Relaxed structures: Fe2ZrSi2

In Fe2ZrSi2, every Zr atom was replaced by Y or Lu. Each began in the structure of Fe2ZrSi2, and the atoms and the lattice relaxed within its symmetry.

Fe2ZrSi2 (I4/mmm), relaxed in PBEsol (VASP):
{"group": "I4/mmm", "cell": {"a": 3.808, "c": 9.26}, "sites": [["Fe", "4d", 0, 0.5, 0.25], ["Si", "4e", 0, 0, 0.3719], ["Zr", "2a", 0, 0, 0]]}

Fe2ZrSi2 (I4/mmm), relaxed in PBE (GPAW):
{"group": "I4/mmm", "cell": {"a": 3.841, "c": 9.41}, "sites": [["Fe", "4d", 0, 0.5, 0.25], ["Si", "4e", 0, 0, 0.3734], ["Zr", "2a", 0, 0, 0]]}

Fe2ZrSi2 (I4/mmm), relaxed in LAK (VASP):
{"group": "I4/mmm", "cell": {"a": 3.877, "c": 9.233}, "sites": [["Fe", "4d", 0, 0.5, 0.25], ["Si", "4e", 0, 0, 0.3703], ["Zr", "2a", 0, 0, 0]]}

Fe2ZrSi2 (I4/mmm), relaxed in rev-vdW-DF2 (CP2K):
{"group": "I4/mmm", "cell": {"a": 3.835, "c": 9.304}, "sites": [["Fe", "4d", 0, 0.5, 0.25], ["Si", "4e", 0, 0, 0.3722], ["Zr", "2a", 0, 0, 0]]}

Fe2YSi2 (I4/mmm), relaxed in PBE (GPAW):
{"group": "I4/mmm", "cell": {"a": 3.956, "c": 9.592}, "sites": [["Fe", "4d", 0, 0.5, 0.25], ["Si", "4e", 0, 0, 0.3673], ["Y", "2a", 0, 0, 0]]}

Fe2YSi2 (I4/mmm), relaxed in rev-vdW-DF2 (CP2K):
{"group": "I4/mmm", "cell": {"a": 3.945, "c": 9.508}, "sites": [["Fe", "4d", 0, 0.5, 0.25], ["Si", "4e", 0, 0, 0.3662], ["Y", "2a", 0, 0, 0]]}

Fe2LuSi2 (I4/mmm), relaxed in PBE (GPAW):
{"group": "I4/mmm", "cell": {"a": 3.912, "c": 9.514}, "sites": [["Fe", "4d", 0, 0.5, 0.25], ["Lu", "2a", 0, 0, 0], ["Si", "4e", 0, 0, 0.3702]]}

Fe2LuSi2 (I4/mmm), relaxed in LAK (VASP):
{"group": "I4/mmm", "cell": {"a": 3.936, "c": 9.356}, "sites": [["Fe", "4d", 0, 0.5, 0.25], ["Lu", "2a", 0, 0, 0], ["Si", "4e", 0, 0, 0.3673]]}

Fe2LuSi2 (I4/mmm), relaxed in rev-vdW-DF2 (CP2K):
{"group": "I4/mmm", "cell": {"a": 3.894, "c": 9.417}, "sites": [["Fe", "4d", 0, 0.5, 0.25], ["Lu", "2a", 0, 0, 0], ["Si", "4e", 0, 0, 0.3696]]}

Fe2YSi2 (I4/mmm), held on the lattice of Fe2ZrSi2, relaxed in PBEsol (VASP):
{"group": "I4/mmm", "cell": {"a": 3.808, "c": 9.26}, "sites": [["Fe", "4d", 0, 0.5, 0.25], ["Si", "4e", 0, 0, 0.3695], ["Y", "2a", 0, 0, 0]]}

Fe2YSi2 (I4/mmm), held on the lattice of Fe2ZrSi2, relaxed in PBE (GPAW):
{"group": "I4/mmm", "cell": {"a": 3.841, "c": 9.41}, "sites": [["Fe", "4d", 0, 0.5, 0.25], ["Si", "4e", 0, 0, 0.371], ["Y", "2a", 0, 0, 0]]}

Fe2YSi2 (I4/mmm), held on the lattice of Fe2ZrSi2, relaxed in rev-vdW-DF2 (CP2K):
{"group": "I4/mmm", "cell": {"a": 3.835, "c": 9.303}, "sites": [["Fe", "4d", 0, 0.5, 0.25], ["Si", "4e", 0, 0, 0.3697], ["Y", "2a", 0, 0, 0]]}
